Computed properties of LaLiAuAg (R3m)

This crystal was modelled from LaPdAuAg (R3m) by replacing Pd by Li.

The DFT code relaxed the cell in r2SCAN, with the DFT code's soft PAW datasets, plane waves to 500 eV, Gaussian smearing of 0.1 eV. A copy was also relaxed with PBEsol.

Computing times, on virtual CPUs of a shared AMD EPYC server
Method | k-points | One run
r2SCAN | 10×10×10 | 57 s on 1 CPU
PBEsol | 10×10×10 | 46 s on 1 CPU
r2SCAN+SOC | 10×10×10 | 2 min on 1 CPU
HSE06 | 8×8×8 | 61 s on 4 CPUs
HSE03 | 8×8×8 | 61 s on 4 CPUs
One run is the wall time to compute the 4-atom cell from scratch, at fixed geometry with those k-points, plus any analysis of its bands, orbitals and charges, which differs between methods.

The plasma energy is the unscreened one, from the bands' slopes on the Fermi surface, which was sampled on a fine grid of its own, and not on the k-mesh. It is not the plasmon's energy, which is shifted by transitions between bands. Among metals that have been measured, Drude fits to optical data mostly come within 10% of such values for simple and noble metals. They are up to about 40% lower for transition metals and their compounds, and lower still for strongly correlated ones. The mean over directions is a root mean square. Spin-orbit coupling can matter with Au: in tests on metals with 5d elements, it lowered the plasma energy by 5% typically and 17% at most. The resistivity is only the part that phonons cause in a perfect, ordered crystal, by the Boltzmann equation with harmonic phonons and no thermal expansion. In tests, half of 74 compounds measured 1.1 to 2 times r2SCAN's value, or 1.2 to 2.1 times PBEsol's, in part from their defects. A quarter measured more, carbides often several times as much, and a few about a third less than was computed. Spin-orbit coupling is left out, and can matter with Au: in tests with Ta, W, Re, Ir and Pt, leaving it out put the resistivity 4 to 36% low. With a mean free path under about 3 nm a real metal's resistivity begins to saturate. That is left out, and may be why PBEsol puts titanium's and vanadium's about 25% high. Vanadium's is 60% high in r2SCAN, which makes its coupling too strong. The mean over directions is the inverse of the mean conductivity, and is near a polycrystal's value.

The crystal is trigonal (R3m). Its primitive cell in POSCAR format:
LaLiAuAg
1.0
2.2751 1.3135 5.0289
-2.2751 1.3135 5.0289
0 -2.627 5.0289
Li Ag La Au
1 1 1 1
Direct
0.8049 0.8049 0.8049
0.4728 0.4728 0.4728
0.0026 0.0026 0.0026
0.214 0.214 0.214

Property | Method and value
Formation energy (eV/atom) | r2SCAN gives −0.398, PBEsol gives −0.353
Volume per atom (Å³) | r2SCAN gives 22.54, PBEsol gives 21.58
Resistivity from phonons at 300 K (mean over directions), in μΩ cm | r2SCAN gives 121.6, PBEsol gives 146.9
Drude plasma energy (mean over directions), in eV | r2SCAN gives 3.14, PBEsol gives 2.98

It has no band gap in r2SCAN. It has none in HSE06 or HSE03 either. The machine-learned potential SevenNet-l3i5 has no result, as it relaxes the crystal to another structure.

At 0 K, r2SCAN finds no imaginary vibration in a supercell of 256 atoms.